Relaxed structures: Nb3V2CN4

Biaxial strain was applied to Nb3V2CN4 in the (010) plane. Positive strain is tensile. Indices refer to the conventional cell of the ordered crystal (Amm2). The atoms and the rest of the lattice relaxed, so that the only stress is the imposed one.

Nb3V2CN4 (Amm2), relaxed in PBEsol (VASP):
{"group": "Amm2", "cell": {"a": 2.774, "b": 2.878, "c": 24.763}, "sites": [["C", "2a", 0, 0, 0.1352], ["N", "2a", 0, 0, 0.334], ["N", "2a", 0, 0, 0.5302], ["N", "2a", 0, 0, 0.7307], ["N", "2a", 0, 0, 0.9368], ["Nb", "2b", 0.5, 0, 0.0662], ["Nb", "2b", 0.5, 0, 0.2648], ["Nb", "2b", 0.5, 0, 0.8694], ["V", "2b", 0.5, 0, 0.4672], ["V", "2b", 0.5, 0, 0.6656]]}

Nb3V2CN4 (Amm2), +1.5% biaxial strain in the (010) plane, relaxed in r2SCAN (VASP):
{"group": "Amm2", "cell": {"a": 2.833, "b": 2.875, "c": 25.316}, "sites": [["C", "2a", 0, 0, 0.1347], ["N", "2a", 0, 0, 0.3342], ["N", "2a", 0, 0, 0.5302], ["N", "2a", 0, 0, 0.7312], ["N", "2a", 0, 0, 0.9362], ["Nb", "2b", 0.5, 0, 0.0662], ["Nb", "2b", 0.5, 0, 0.2654], ["Nb", "2b", 0.5, 0, 0.8696], ["V", "2b", 0.5, 0, 0.4671], ["V", "2b", 0.5, 0, 0.6654]]}

Nb3V2CN4 (Amm2), +1.5% biaxial strain in the (010) plane, relaxed in PBEsol (VASP):
{"group": "Amm2", "cell": {"a": 2.815, "b": 2.853, "c": 25.134}, "sites": [["C", "2a", 0, 0, 0.1348], ["N", "2a", 0, 0, 0.3341], ["N", "2a", 0, 0, 0.5301], ["N", "2a", 0, 0, 0.7307], ["N", "2a", 0, 0, 0.9364], ["Nb", "2b", 0.5, 0, 0.0662], ["Nb", "2b", 0.5, 0, 0.2652], ["Nb", "2b", 0.5, 0, 0.8696], ["V", "2b", 0.5, 0, 0.4673], ["V", "2b", 0.5, 0, 0.6656]]}

Nb3V2CN4 (Amm2), +3% biaxial strain in the (010) plane, relaxed in r2SCAN (VASP):
{"group": "Amm2", "cell": {"a": 2.875, "b": 2.855, "c": 25.69}, "sites": [["C", "2a", 0, 0, 0.8657], ["N", "2a", 0, 0, 0.0641], ["N", "2a", 0, 0, 0.2684], ["N", "2a", 0, 0, 0.4697], ["N", "2a", 0, 0, 0.6657], ["Nb", "2b", 0.5, 0, 0.1303], ["Nb", "2b", 0.5, 0, 0.7344], ["Nb", "2b", 0.5, 0, 0.9338], ["V", "2b", 0.5, 0, 0.3348], ["V", "2b", 0.5, 0, 0.533]]}

Nb3V2CN4 (Amm2), +3% biaxial strain in the (010) plane, relaxed in PBEsol (VASP):
{"group": "Amm2", "cell": {"a": 2.857, "b": 2.832, "c": 25.506}, "sites": [["C", "2a", 0, 0, 0.8656], ["N", "2a", 0, 0, 0.0639], ["N", "2a", 0, 0, 0.2689], ["N", "2a", 0, 0, 0.4698], ["N", "2a", 0, 0, 0.6658], ["Nb", "2b", 0.5, 0, 0.1304], ["Nb", "2b", 0.5, 0, 0.7346], ["Nb", "2b", 0.5, 0, 0.9338], ["V", "2b", 0.5, 0, 0.3344], ["V", "2b", 0.5, 0, 0.5328]]}

Nb3V2CN4 (Amm2), +4.5% biaxial strain in the (010) plane, relaxed in r2SCAN (VASP):
{"group": "Amm2", "cell": {"a": 2.916, "b": 2.839, "c": 26.065}, "sites": [["C", "2a", 0, 0, 0.134], ["N", "2a", 0, 0, 0.3346], ["N", "2a", 0, 0, 0.5305], ["N", "2a", 0, 0, 0.7322], ["N", "2a", 0, 0, 0.9356], ["Nb", "2b", 0.5, 0, 0.066], ["Nb", "2b", 0.5, 0, 0.2657], ["Nb", "2b", 0.5, 0, 0.8697], ["V", "2b", 0.5, 0, 0.4667], ["V", "2b", 0.5, 0, 0.6649]]}

Nb3V2CN4 (Amm2), +4.5% biaxial strain in the (010) plane, relaxed in PBEsol (VASP):
{"group": "Amm2", "cell": {"a": 2.899, "b": 2.815, "c": 25.877}, "sites": [["C", "2a", 0, 0, 0.134], ["N", "2a", 0, 0, 0.3344], ["N", "2a", 0, 0, 0.5303], ["N", "2a", 0, 0, 0.7316], ["N", "2a", 0, 0, 0.9359], ["Nb", "2b", 0.5, 0, 0.0661], ["Nb", "2b", 0.5, 0, 0.2656], ["Nb", "2b", 0.5, 0, 0.8696], ["V", "2b", 0.5, 0, 0.467], ["V", "2b", 0.5, 0, 0.6654]]}

Nb3V2CN4 (Amm2), +4.5% biaxial strain in the (010) plane, other dimensions held, relaxed in r2SCAN (VASP):
{"group": "Amm2", "cell": {"a": 2.916, "b": 2.9, "c": 26.065}, "sites": [["C", "2a", 0, 0, 0.134], ["N", "2a", 0, 0, 0.3346], ["N", "2a", 0, 0, 0.5305], ["N", "2a", 0, 0, 0.7325], ["N", "2a", 0, 0, 0.9354], ["Nb", "2b", 0.5, 0, 0.066], ["Nb", "2b", 0.5, 0, 0.2658], ["Nb", "2b", 0.5, 0, 0.8696], ["V", "2b", 0.5, 0, 0.4667], ["V", "2b", 0.5, 0, 0.6647]]}

Nb3V2CN4 (Amm2), +4.5% biaxial strain in the (010) plane, other dimensions held, relaxed in PBEsol (VASP):
{"group": "Amm2", "cell": {"a": 2.899, "b": 2.878, "c": 25.877}, "sites": [["C", "2a", 0, 0, 0.8659], ["N", "2a", 0, 0, 0.0643], ["N", "2a", 0, 0, 0.2681], ["N", "2a", 0, 0, 0.4695], ["N", "2a", 0, 0, 0.6655], ["Nb", "2b", 0.5, 0, 0.1305], ["Nb", "2b", 0.5, 0, 0.7344], ["Nb", "2b", 0.5, 0, 0.9339], ["V", "2b", 0.5, 0, 0.3348], ["V", "2b", 0.5, 0, 0.533]]}
